Relaxed structures: TiMoN2

In TiMoN2 at 4 GPa, every Mo atom was replaced by V, Cr, Nb or Ta. Each began in the structure of TiMoN2, and the atoms and the lattice relaxed at 4 GPa within its symmetry.

TiMoN2 (P-6m2), at 4 GPa, relaxed in LDA (our DFT code):
{"group": "P-6m2", "cell": {"a": 2.839, "c": 5.281}, "sites": [["Mo", "1d", "1/3", "2/3", 0.5], ["N", "2i", "2/3", "1/3", 0.2501], ["Ti", "1a", 0, 0, 0]]}

TiVN2 (P-6m2), at 4 GPa, relaxed in r2SCAN (our DFT code):
{"group": "P-6m2", "cell": {"a": 2.82, "c": 5.133}, "sites": [["N", "2i", "2/3", "1/3", 0.2581], ["Ti", "1a", 0, 0, 0], ["V", "1d", "1/3", "2/3", 0.5]]}

TiVN2 (P-6m2), at 4 GPa, relaxed in PBEsol (VASP):
{"group": "P-6m2", "cell": {"a": 2.805, "c": 5.096}, "sites": [["N", "2i", "2/3", "1/3", 0.2585], ["Ti", "1a", 0, 0, 0], ["V", "1d", "1/3", "2/3", 0.5]]}

TiVN2 (P-6m2), at 4 GPa, relaxed in LDA (our DFT code):
{"group": "P-6m2", "cell": {"a": 2.782, "c": 5.055}, "sites": [["N", "2i", "2/3", "1/3", 0.2586], ["Ti", "1a", 0, 0, 0], ["V", "1d", "1/3", "2/3", 0.5]]}

TiCrN2 (P-6m2), at 4 GPa, spin-polarized, relaxed in r2SCAN (our DFT code):
{"group": "P-6m2", "cell": {"a": 2.846, "c": 5.031}, "sites": [["Cr", "1d", "1/3", "2/3", 0.5], ["N", "2i", "2/3", "1/3", 0.2583], ["Ti", "1a", 0, 0, 0]]}

TiCrN2 (P-6m2), at 4 GPa, spin-polarized, relaxed in PBEsol (VASP):
{"group": "P-6m2", "cell": {"a": 2.787, "c": 5.057}, "sites": [["Cr", "1d", "1/3", "2/3", 0.5], ["N", "2i", "2/3", "1/3", 0.2615], ["Ti", "1a", 0, 0, 0]]}

TiCrN2 (P-6m2), at 4 GPa, spin-polarized, relaxed in LDA (our DFT code):
{"group": "P-6m2", "cell": {"a": 2.758, "c": 5.025}, "sites": [["Cr", "1d", "1/3", "2/3", 0.5], ["N", "2i", "2/3", "1/3", 0.2619], ["Ti", "1a", 0, 0, 0]]}

TiNbN2 (P-6m2), at 4 GPa, relaxed in LDA (our DFT code):
{"group": "P-6m2", "cell": {"a": 2.905, "c": 5.242}, "sites": [["N", "2i", "2/3", "1/3", 0.2444], ["Nb", "1d", "1/3", "2/3", 0.5], ["Ti", "1a", 0, 0, 0]]}

TiTaN2 (P-6m2), at 4 GPa, relaxed in r2SCAN (our DFT code):
{"group": "P-6m2", "cell": {"a": 2.934, "c": 5.334}, "sites": [["N", "2i", "2/3", "1/3", 0.2466], ["Ta", "1d", "1/3", "2/3", 0.5], ["Ti", "1a", 0, 0, 0]]}

TiTaN2 (P-6m2), at 4 GPa, relaxed in PBEsol (VASP):
{"group": "P-6m2", "cell": {"a": 2.925, "c": 5.292}, "sites": [["N", "2i", "2/3", "1/3", 0.246], ["Ta", "1d", "1/3", "2/3", 0.5], ["Ti", "1a", 0, 0, 0]]}
